Relaxed structures: InSbSeTe2

Sheets with different numbers of (0001) layers were taken from layered InSbSeTe2, stacked as in the bulk. Indices refer to the conventional cell of the ordered crystal (R3m). Each sheet stands free in vacuum, and its atoms and in-plane lattice relaxed.

A sheet of InSbSeTe2 (R3m), 3 layers, relaxed in PBE+D3(BJ) (GPAW):
15
Lattice="4.1727 0 0 -2.0863 3.6136 0 0 0 38.9354" pbc="T T F"
Te 2.086 1.205 6.453
Sb 0 2.409 8.184
Se 0 0 9.964
In 2.086 1.205 11.699
Te 0 2.409 13.237
Te 0 0 16.075
Sb 2.086 1.205 17.807
Se 0 2.409 19.595
In 0 0 21.318
Te 2.086 1.205 22.856
Te 0 2.409 25.691
Sb 0 0 27.428
Se 2.086 1.205 29.209
In 0 2.409 30.954
Te 0 0 32.485
